Computed properties of LaYSc2O6 (Pmn21)

This crystal was modelled from LaScO3 (Pnma) by replacing 50% of the La by Y in an ordered pattern.

We optimised the atoms and lattice with plane-wave PBEsol in VASP, keeping the symmetry. We then ran the hybrid HSEsol (VASP) on the result. For comparison we relaxed it with the machine-learned potential SevenNet-0.

Computing times, on virtual CPUs of a shared server
Method | k-points | One run
PBEsol (VASP) | 4×3×4 | 4.2 min on 4 CPUs
TPSS (VASP) | 4×3×4 | 5.2 min on 8 CPUs
HSEsol (VASP) | 2×2×2 | 22 min on 4 CPUs
SevenNet-0 | n/a | 1.2 s on 1 CPU
One run is the wall time to compute the 20-atom cell from scratch, at fixed geometry with those k-points, plus any analysis of its bands, orbitals and charges, which differs between methods.

Property | Method and value
Band gap (eV) | PBEsol gives 4.17, HSEsol gives 6.07
Formation energy (eV/atom) | PBEsol gives −3.648, SevenNet-0 gives −3.572
Volume per atom (Å³) | PBEsol gives 12.62, SevenNet-0 gives 13.09
Bulk modulus (GPa) | SevenNet-0 gives 152
Harmonic-mean electron mass (m_e) | PBEsol gives 1.753

In PBEsol the gap is direct; the valence edge is mainly O p; the conduction edge is mainly Sc d and La f.

At 0 K, SevenNet-0 finds no imaginary vibration in a supercell of 80 atoms. Its PBEsol energy of mixing from LaScO3 and YScO3 in the Pnma structure is +8 meV/atom.

{"space_group": "Pmn21 (No. 31)", "abc_angstrom": [7.956, 5.742, 5.525], "angles": [90, 90, 90], "sites": [["O", "2a", 0, 0.6985, 0.398], ["O", "2a", 0, 0.2106, 0.1324], ["O", "4b", 0.187, 0.06, 0.6877], ["O", "4b", 0.3119, 0.4612, 0.2897], ["Sc", "4b", 0.2488, 0.2477, 0.0009], ["Y", "2a", 0, 0.3134, 0.524], ["La", "2a", 0, 0.7965, 0.9891]]}

La has 8 O at 2.33 to 2.84 Å; Y has 6 O at 2.24 to 2.46 Å; Sc has 6 O at 2.07 to 2.12 Å.